Relaxed structures: V2MoTe6

A uniaxial stress strained V2MoTe6 along [100]. Positive strain is tensile. Indices refer to the conventional cell of the ordered crystal (C2/m). The atoms and the rest of the lattice relaxed, so that the only stress is the imposed one.

V2MoTe6 (C2/m), relaxed in r2SCAN+D3(BJ):
{"group": "C2/m", "cell": {"a": 17.177, "b": 3.551, "c": 7.979, "beta": 112.16}, "sites": [["Mo", "2a", 0, 0, 0], ["Te", "4i", 0.0072, 0.5, 0.7412], ["Te", "4i", 0.1693, 0, 0.0632], ["Te", "4i", 0.1788, 0, 0.5553], ["V", "4i", 0.1439, 0.5, 0.2784]]}

V2MoTe6 (C2/m), relaxed in rVV10:
{"group": "C2/m", "cell": {"a": 17.438, "b": 3.606, "c": 8.081, "beta": 112.07}, "sites": [["Mo", "2a", 0, 0, 0], ["Te", "4i", 0.0077, 0.5, 0.74], ["Te", "4i", 0.1698, 0, 0.0626], ["Te", "4i", 0.1784, 0, 0.5561], ["V", "4i", 0.1434, 0.5, 0.2774]]}

V2MoTe6 (C2/m), relaxed in HSE06+D3(BJ):
{"group": "C2/m", "cell": {"a": 16.432, "b": 3.464, "c": 7.653, "beta": 111.2}, "sites": [["Mo", "2a", 0, 0, 0], ["Te", "4i", 0.0123, 0.5, 0.7348], ["Te", "4i", 0.1729, 0, 0.0601], ["Te", "4i", 0.1775, 0, 0.5615], ["V", "4i", 0.1419, 0.5, 0.277]]}

V2MoTe6 (C2/m), -0.75% uniaxial strain along [100], relaxed in r2SCAN+D3(BJ):
{"group": "C2/m", "cell": {"a": 17.039, "b": 3.552, "c": 8.001, "beta": 111.96}, "sites": [["Mo", "2a", 0, 0, 0], ["Te", "4i", 0.0089, 0.5, 0.7432], ["Te", "4i", 0.1706, 0, 0.066], ["Te", "4i", 0.1778, 0, 0.5543], ["V", "4i", 0.1438, 0.5, 0.2789]]}

V2MoTe6 (C2/m), -0.75% uniaxial strain along [100], relaxed in rVV10:
{"group": "C2/m", "cell": {"a": 17.305, "b": 3.608, "c": 8.105, "beta": 111.86}, "sites": [["Mo", "2a", 0, 0, 0], ["Te", "4i", 0.0093, 0.5, 0.7419], ["Te", "4i", 0.171, 0, 0.0654], ["Te", "4i", 0.1774, 0, 0.5551], ["V", "4i", 0.1433, 0.5, 0.278]]}

V2MoTe6 (C2/m), -0.75% uniaxial strain along [100], relaxed in HSE06+D3(BJ):
{"group": "C2/m", "cell": {"a": 16.312, "b": 3.466, "c": 7.666, "beta": 110.99}, "sites": [["Mo", "2a", 0, 0, 0], ["Te", "4i", 0.0137, 0.5, 0.7362], ["Te", "4i", 0.174, 0, 0.0624], ["Te", "4i", 0.1767, 0, 0.5606], ["V", "4i", 0.1418, 0.5, 0.2772]]}

V2MoTe6 (C2/m), +0.75% uniaxial strain along [100], relaxed in r2SCAN+D3(BJ):
{"group": "C2/m", "cell": {"a": 17.296, "b": 3.549, "c": 7.971, "beta": 112.42}, "sites": [["Mo", "2a", 0, 0, 0], ["Te", "4i", 0.006, 0.5, 0.74], ["Te", "4i", 0.1683, 0, 0.0613], ["Te", "4i", 0.1796, 0, 0.5559], ["V", "4i", 0.144, 0.5, 0.278]]}

V2MoTe6 (C2/m), +0.75% uniaxial strain along [100], relaxed in rVV10:
{"group": "C2/m", "cell": {"a": 17.566, "b": 3.606, "c": 8.058, "beta": 112.3}, "sites": [["Mo", "2a", 0, 0, 0], ["Te", "4i", 0.0062, 0.5, 0.7381], ["Te", "4i", 0.1685, 0, 0.0598], ["Te", "4i", 0.1795, 0, 0.557], ["V", "4i", 0.1435, 0.5, 0.2768]]}

V2MoTe6 (C2/m), +0.75% uniaxial strain along [100], relaxed in HSE06+D3(BJ):
{"group": "C2/m", "cell": {"a": 16.558, "b": 3.463, "c": 7.641, "beta": 111.44}, "sites": [["Mo", "2a", 0, 0, 0], ["Te", "4i", 0.0107, 0.5, 0.7334], ["Te", "4i", 0.1718, 0, 0.0577], ["Te", "4i", 0.1784, 0, 0.5621], ["V", "4i", 0.142, 0.5, 0.2764]]}

V2MoTe6 (C2/m), +1.5% uniaxial strain along [100], relaxed in r2SCAN+D3(BJ):
{"group": "C2/m", "cell": {"a": 17.425, "b": 3.548, "c": 7.962, "beta": 112.7}, "sites": [["Mo", "2a", 0, 0, 0], ["Te", "4i", 0.0046, 0.5, 0.7387], ["Te", "4i", 0.1672, 0, 0.0594], ["Te", "4i", 0.1804, 0, 0.5565], ["V", "4i", 0.144, 0.5, 0.2776]]}

V2MoTe6 (C2/m), +1.5% uniaxial strain along [100], relaxed in rVV10:
{"group": "C2/m", "cell": {"a": 17.697, "b": 3.604, "c": 8.045, "beta": 112.54}, "sites": [["Mo", "2a", 0, 0, 0], ["Te", "4i", 0.0047, 0.5, 0.7367], ["Te", "4i", 0.1674, 0, 0.0577], ["Te", "4i", 0.1803, 0, 0.5578], ["V", "4i", 0.1436, 0.5, 0.2764]]}

V2MoTe6 (C2/m), +1.5% uniaxial strain along [100], relaxed in HSE06+D3(BJ):
{"group": "C2/m", "cell": {"a": 16.681, "b": 3.462, "c": 7.637, "beta": 111.72}, "sites": [["Mo", "2a", 0, 0, 0], ["Te", "4i", 0.0093, 0.5, 0.7322], ["Te", "4i", 0.1707, 0, 0.0558], ["Te", "4i", 0.1792, 0, 0.5626], ["V", "4i", 0.1421, 0.5, 0.2759]]}

V2MoTe6 (C2/m), +1.5% uniaxial strain along [100], other dimensions held, relaxed in r2SCAN+D3(BJ):
{"group": "C2/m", "cell": {"a": 17.426, "b": 3.55, "c": 8.002, "beta": 112.47}, "sites": [["Mo", "2a", 0, 0, 0], ["Te", "4i", 0.0049, 0.5, 0.7401], ["Te", "4i", 0.1673, 0, 0.0608], ["Te", "4i", 0.1802, 0, 0.5555], ["V", "4i", 0.1441, 0.5, 0.2781]]}

V2MoTe6 (C2/m), +1.5% uniaxial strain along [100], other dimensions held, relaxed in rVV10:
{"group": "C2/m", "cell": {"a": 17.698, "b": 3.606, "c": 8.099, "beta": 112.37}, "sites": [["Mo", "2a", 0, 0, 0], ["Te", "4i", 0.0051, 0.5, 0.7384], ["Te", "4i", 0.1676, 0, 0.0595], ["Te", "4i", 0.18, 0, 0.5565], ["V", "4i", 0.1436, 0.5, 0.277]]}

V2MoTe6 (C2/m), +1.5% uniaxial strain along [100], other dimensions held, relaxed in HSE06+D3(BJ):
{"group": "C2/m", "cell": {"a": 16.682, "b": 3.466, "c": 7.665, "beta": 111.51}, "sites": [["Mo", "2a", 0, 0, 0], ["Te", "4i", 0.0095, 0.5, 0.7331], ["Te", "4i", 0.1708, 0, 0.0566], ["Te", "4i", 0.179, 0, 0.5618], ["V", "4i", 0.1422, 0.5, 0.2762]]}
